Relaxed structures: Rh2CoSe6

The outermost plane of Se on both faces of a (100) film of Rh2CoSe6 was replaced by S or Te. The film has 9 atoms in its cell. They relaxed, at the in-plane lattice that an earlier step gave it.

A (100) film of Rh2CoSe6, about 9 Å thick (on the ordered crystal's own axes), relaxed in PBEsol (our DFT code):
9
Lattice="3.6503 0 0 0 4.821 0 0 0 20.9736" pbc="T T F"
Se 1.825 1.144 6.685
Rh 0 2.417 7.66
Se 1.825 3.916 8.264
Se 0 1.35 9.785
Co 1.825 0.005 10.487
Se 0 3.481 11.188
Se 1.825 0.915 12.71
Rh 0 2.414 13.313
Se 1.825 3.687 14.288

A (100) film of Rh2CoSe6, about 9 Å thick (on the ordered crystal's own axes), relaxed in r2SCAN (our DFT code):
9
Lattice="3.6503 0 0 0 4.821 0 0 0 20.9736" pbc="T T F"
Se 1.825 1.107 6.618
Rh 0 2.4 7.605
Se 1.825 3.918 8.222
Se 0 1.377 9.773
Co 1.825 0.005 10.487
Se 0 3.455 11.201
Se 1.825 0.914 12.751
Rh 0 2.431 13.368
Se 1.825 3.724 14.355

A (100) film of Rh2CoSe6, about 9 Å thick (on the ordered crystal's own axes), relaxed in optB88-vdW (CP2K):
9
Lattice="3.6503 0 0 0 4.821 0 0 0 20.9736" pbc="T T F"
Se 1.825 1.074 6.482
Rh 0 2.381 7.516
Se 1.825 3.909 8.186
Se 0 1.37 9.745
Co 1.825 0.005 10.487
Se 0 3.461 11.228
Se 1.825 0.922 12.787
Rh 0 2.45 13.458
Se 1.825 3.757 14.491

A (100) film of Rh2CoSe6, about 9 Å thick (on the ordered crystal's own axes), with S for the outermost Se, relaxed in PBEsol (our DFT code):
9
Lattice="3.6503 0 0 0 4.821 0 0 0 20.602" pbc="T T F"
S 1.825 1.182 6.668
Rh 0 2.399 7.472
Se 1.825 3.955 8.042
Se 0 1.352 9.614
Co 1.825 0.005 10.301
Se 0 3.479 10.988
Se 1.825 0.877 12.56
Rh 0 2.432 13.13
S 1.825 3.649 13.934

A (100) film of Rh2CoSe6, about 9 Å thick (on the ordered crystal's own axes), with S for the outermost Se, relaxed in r2SCAN (our DFT code):
9
Lattice="3.6503 0 0 0 4.821 0 0 0 20.602" pbc="T T F"
S 1.825 1.123 6.595
Rh 0 2.382 7.413
Se 1.825 3.952 7.992
Se 0 1.378 9.601
Co 1.825 0.005 10.301
Se 0 3.453 11.001
Se 1.825 0.879 12.61
Rh 0 2.449 13.189
S 1.825 3.708 14.007

A (100) film of Rh2CoSe6, about 9 Å thick (on the ordered crystal's own axes), with S for the outermost Se, relaxed in optB88-vdW (CP2K):
9
Lattice="3.6503 0 0 0 4.821 0 0 0 20.602" pbc="T T F"
S 1.825 1.104 6.47
Rh 0 2.354 7.319
Se 1.825 3.938 7.958
Se 0 1.372 9.569
Co 1.825 0.005 10.301
Se 0 3.459 11.033
Se 1.825 0.893 12.644
Rh 0 2.477 13.283
S 1.825 3.727 14.132

A (100) film of Rh2CoSe6, about 9 Å thick (on the ordered crystal's own axes), with Te for the outermost Se, relaxed in PBEsol (our DFT code):
9
Lattice="3.6503 0 0 0 4.821 0 0 0 20.602" pbc="T T F"
Te 1.825 1.084 6.277
Rh 0 2.424 7.459
Se 1.825 3.889 8.11
Se 0 1.346 9.585
Co 1.825 0.005 10.301
Se 0 3.485 11.017
Se 1.825 0.942 12.492
Rh 0 2.407 13.143
Te 1.825 3.747 14.325

A (100) film of Rh2CoSe6, about 9 Å thick (on the ordered crystal's own axes), with Te for the outermost Se, relaxed in r2SCAN (our DFT code):
9
Lattice="3.6503 0 0 0 4.821 0 0 0 20.602" pbc="T T F"
Te 1.825 1.062 6.213
Rh 0 2.406 7.405
Se 1.825 3.895 8.071
Se 0 1.371 9.575
Co 1.825 0.005 10.301
Se 0 3.46 11.027
Se 1.825 0.936 12.531
Rh 0 2.425 13.197
Te 1.825 3.769 14.389

A (100) film of Rh2CoSe6, about 9 Å thick (on the ordered crystal's own axes), with Te for the outermost Se, relaxed in optB88-vdW (CP2K):
9
Lattice="3.6503 0 0 0 4.821 0 0 0 20.602" pbc="T T F"
Te 1.825 1.039 6.033
Rh 0 2.396 7.326
Se 1.825 3.887 8.035
Se 0 1.364 9.549
Co 1.825 0.005 10.301
Se 0 3.467 11.053
Se 1.825 0.944 12.567
Rh 0 2.435 13.276
Te 1.825 3.792 14.569
